Relaxed structures: Ti4InSiC2

Films of Ti4InSiC2 with (11-20) faces were cut to different thicknesses. Each has the bulk's composition, and bare surfaces. Indices refer to the conventional cell of the ordered crystal (P-6m2). The in-plane lattice was held at the bulk's, and all atoms relaxed.

The (11-20) surface of Ti4InSiC2 (P-6m2), 4.6 Å film, relaxed in r2SCAN:
24
Lattice="13.4477 0 0 0 5.3579 0 0 0 16.0677" pbc="T T F"
In 0 2.496 6.409
Ti 2.407 0.738 6.611
Ti 11.04 0.738 6.611
Ti 4.611 2.776 6.595
Ti 8.837 2.776 6.595
C 3.551 4.474 6.57
C 9.896 4.474 6.57
Si 6.724 1.299 6.785
C 3.493 1.771 8.034
C 9.955 1.771 8.034
Ti 2.382 3.578 8.034
Si 6.724 3.557 8.034
Ti 11.066 3.578 8.034
In 0 5.15 8.034
Ti 4.76 5.353 8.034
Ti 8.688 5.353 8.034
Si 6.724 1.299 9.283
Ti 2.407 0.738 9.456
Ti 11.04 0.738 9.456
Ti 4.611 2.776 9.472
Ti 8.837 2.776 9.472
C 3.551 4.474 9.498
C 9.896 4.474 9.498
In 0 2.496 9.659

The (11-20) surface of Ti4InSiC2 (P-6m2), 4.6 Å film, relaxed in PBEsol:
24
Lattice="13.37 0 0 0 5.3132 0 0 0 16.0677" pbc="T T F"
In 0 2.498 6.427
Ti 2.39 0.743 6.62
Ti 10.98 0.743 6.62
Ti 4.59 2.744 6.605
Ti 8.78 2.744 6.605
C 3.524 4.435 6.573
C 9.846 4.435 6.573
Si 6.685 1.244 6.787
Ti 4.717 0 8.034
Ti 8.653 0 8.034
C 3.475 1.758 8.034
C 9.895 1.758 8.034
Si 6.685 3.531 8.034
Ti 2.369 3.551 8.034
Ti 11.001 3.551 8.034
In 0 5.125 8.034
Si 6.685 1.244 9.281
Ti 2.39 0.743 9.448
Ti 10.98 0.743 9.448
Ti 4.59 2.744 9.463
Ti 8.78 2.744 9.463
C 3.524 4.435 9.495
C 9.846 4.435 9.495
In 0 2.498 9.641

The (11-20) surface of Ti4InSiC2 (P-6m2), 6.1 Å film, relaxed in r2SCAN:
32
Lattice="13.4477 0 0 0 5.3579 0 0 0 17.6015" pbc="T T F"
In 0 2.474 6.492
Ti 2.45 0.738 6.553
Ti 10.998 0.738 6.553
Ti 4.647 2.798 6.552
Ti 8.801 2.798 6.552
C 3.544 4.453 6.592
C 9.903 4.453 6.592
Si 6.724 1.376 7.246
Si 6.724 3.699 7.785
In 0 5.198 7.916
C 3.512 1.765 7.958
C 9.936 1.765 7.958
Ti 2.4 3.552 8.05
Ti 11.048 3.552 8.05
Ti 4.722 5.324 8.088
Ti 8.726 5.324 8.088
Ti 4.722 2.645 9.513
Ti 8.726 2.645 9.513
Ti 2.4 0.873 9.551
Ti 11.048 0.873 9.551
C 3.512 4.444 9.644
C 9.936 4.444 9.644
In 0 2.519 9.686
Si 6.724 1.02 9.816
Si 6.724 4.055 10.355
Ti 4.647 0.119 11.05
Ti 8.801 0.119 11.05
C 3.544 1.774 11.009
C 9.903 1.774 11.009
Ti 2.45 3.417 11.048
Ti 10.998 3.417 11.048
In 0 5.153 11.109

The (11-20) surface of Ti4InSiC2 (P-6m2), 6.1 Å film, relaxed in PBEsol:
32
Lattice="13.37 0 0 0 5.3132 0 0 0 17.6015" pbc="T T F"
In 0 2.477 6.505
Ti 2.418 0.734 6.573
Ti 10.952 0.734 6.573
Ti 4.616 2.765 6.571
Ti 8.754 2.765 6.571
C 3.516 4.417 6.597
C 9.854 4.417 6.597
Si 6.685 1.336 7.242
Si 6.685 3.679 7.789
In 0 5.165 7.929
C 3.488 1.748 7.967
C 9.882 1.748 7.967
Ti 2.381 3.522 8.06
Ti 10.989 3.522 8.06
Ti 4.679 5.28 8.097
Ti 8.691 5.28 8.097
Ti 2.381 0.866 9.542
Ti 10.989 0.866 9.542
Ti 4.679 2.624 9.505
Ti 8.691 2.624 9.505
C 3.488 4.404 9.635
C 9.882 4.404 9.635
In 0 2.508 9.673
Si 6.685 1.022 9.812
Si 6.685 3.993 10.359
Ti 4.616 0.109 11.031
Ti 8.754 0.109 11.031
C 3.516 1.761 11.004
C 9.854 1.761 11.004
Ti 2.418 3.391 11.029
Ti 10.952 3.391 11.029
In 0 5.133 11.096

The (11-20) surface of Ti4InSiC2 (P-6m2), 7.7 Å film, relaxed in r2SCAN:
40
Lattice="13.4477 0 0 0 5.3579 0 0 0 19.1353" pbc="T T F"
In 0 2.524 6.472
Ti 2.471 0.757 6.557
Ti 10.977 0.757 6.557
Ti 4.709 2.801 6.599
Ti 8.739 2.801 6.599
C 3.551 4.462 6.568
C 9.896 4.462 6.568
Si 6.724 1.284 6.86
In 0 5.238 7.906
C 3.524 1.786 7.978
C 9.924 1.786 7.978
Ti 2.419 3.573 8.008
Si 6.724 3.579 8.022
Ti 11.029 3.573 8.008
Ti 4.745 5.356 8.017
Ti 8.702 5.356 8.017
Si 6.724 0.812 9.568
Ti 2.426 0.877 9.568
Ti 11.022 0.877 9.568
In 0 2.625 9.568
Ti 4.699 2.673 9.568
Ti 8.749 2.673 9.568
C 3.547 4.464 9.568
C 9.9 4.464 9.568
Ti 2.419 3.573 11.128
Si 6.724 3.579 11.113
Ti 11.029 3.573 11.128
Ti 4.745 5.356 11.118
Ti 8.702 5.356 11.118
C 3.524 1.786 11.158
C 9.924 1.786 11.158
In 0 5.238 11.229
Si 6.724 1.284 12.275
Ti 4.709 2.801 12.537
Ti 8.739 2.801 12.537
Ti 2.471 0.757 12.578
Ti 10.977 0.757 12.578
C 3.551 4.462 12.567
C 9.896 4.462 12.567
In 0 2.524 12.663

The (11-20) surface of Ti4InSiC2 (P-6m2), 7.7 Å film, relaxed in PBEsol:
40
Lattice="13.37 0 0 0 5.3132 0 0 0 19.1353" pbc="T T F"
In 0 2.523 6.493
Ti 2.447 0.756 6.579
Ti 10.923 0.756 6.579
Ti 4.681 2.766 6.627
Ti 8.689 2.766 6.627
C 3.528 4.424 6.584
C 9.842 4.424 6.584
Si 6.685 1.237 6.878
In 0 5.209 7.92
C 3.499 1.769 7.994
C 9.871 1.769 7.994
Ti 2.397 3.544 8.018
Ti 10.973 3.544 8.018
Si 6.685 3.554 8.045
Ti 4.703 5.311 8.034
Ti 8.667 5.311 8.034
Si 6.685 0.824 9.568
Ti 2.4 0.87 9.568
Ti 10.97 0.87 9.568
In 0 2.612 9.568
Ti 4.662 2.653 9.568
Ti 8.708 2.653 9.568
C 3.515 4.425 9.568
C 9.855 4.425 9.568
C 3.499 1.769 11.141
C 9.871 1.769 11.141
Ti 2.397 3.544 11.118
Ti 10.973 3.544 11.118
Si 6.685 3.554 11.09
Ti 4.703 5.311 11.101
Ti 8.667 5.311 11.101
In 0 5.209 11.216
Si 6.685 1.237 12.258
Ti 4.681 2.766 12.509
Ti 8.689 2.766 12.509
Ti 2.447 0.756 12.556
Ti 10.923 0.756 12.556
In 0 2.523 12.643
C 3.528 4.424 12.552
C 9.842 4.424 12.552
